Crystal record: Mo2Mn4Fe11C5 (C2/m)

The starting structure is that of Mo6Fe11C5 (C2/m), with the Mo on one of its sites replaced by Mn.

Method
VASP relaxed the atoms and the lattice in PBE, with PBE PAW potentials (C, Mn_pv, Fe_pv, Mo_pv), a 520 eV cutoff, Gaussian smearing of 0.1 eV and 5×5×5 k-points along the computed cell's own vectors. The spins are collinear and spin–orbit coupling is left out, so no moment has an orbital part. An atom's moment is the part within a sphere round it, so the atoms' moments needn't add up to the cell's. In a test, such moments on V to Ni lay typically 0.2 to 0.4 μB from measured ordered moments.

Computing times, on virtual CPUs of a shared Intel Xeon server
Method | k-points | Work | Runs | Total CPU time
PBE (VASP) | 5×5×5 | 1 cell of 22 atoms, relaxed | 3 | 4.8 h
A total includes any relaxation, mostly from another method's geometry, and further runs for band edges, spin states, other properties or references, whose cells and meshes can differ.

The PBE formation energy is against the pure elements, each relaxed by the same method, and has no fitted corrections. In a test on known compounds, such values lay typically 0.05 eV per atom from measured enthalpies, and over 0.18 in one case of ten.

Structure
The crystal is monoclinic (C2/m). Its 22-atom cell in extended XYZ format, in Å:
22
Lattice="5.2744 -3.7684 0.003 5.2744 3.7684 0.003 -3.2149 0 5.5818" pbc="T T T"
C 2.17 1.894 1.623
C 5.164 1.894 3.965
C 0 0 0
C 5.164 -1.894 3.965
C 2.17 -1.894 1.623
Mn 3.895 2.309 0.184
Mn 3.439 2.309 5.404
Mn 3.895 -2.309 0.184
Mn 3.439 -2.309 5.404
Fe 5.574 1.256 2.062
Fe -0.089 0 4.431
Fe 1.76 -1.256 3.526
Fe 5.574 -1.256 2.062
Fe 7.012 0 3.777
Fe 0.322 0 1.811
Fe 3.667 -2.501 2.794
Fe 7.423 0 1.156
Fe 5.274 0 0.003
Fe 1.76 1.256 3.526
Fe 3.667 2.501 2.794
Mo 3.129 0 1.543
Mo 4.205 0 4.045

Spin moments in μB, in the same order of atoms:
PBE: −0.08 −0.08 −0.14 −0.08 −0.08 2.13 2.13 2.13 2.13 1.46 0.94 1.46 1.46 1.83 1.83 1.67 0.94 2.19 1.46 1.67 −0.25 −0.25

Results
Property | Method and value
Net spin moment of the 22-atom cell | PBE gives 24.22 μB
Formation energy | PBE gives 0.033 eV/atom
Volume | PBE gives 10.09 Å³ per atom

In PBE the state given has parallel spins, and no gap or one of under 0.1 eV. Its spins started with sizes of 4 μB on Mn and 3 μB on Fe. The crystal was relaxed from a start with parallel spins. No other order was tried, so the true one is left open. The relaxation kept the symmetry of the atoms and their starting spins. Any distortions of under 0.02 Å were then averaged out.

As the formation energy is positive, the crystal is unstable against its elements in this method.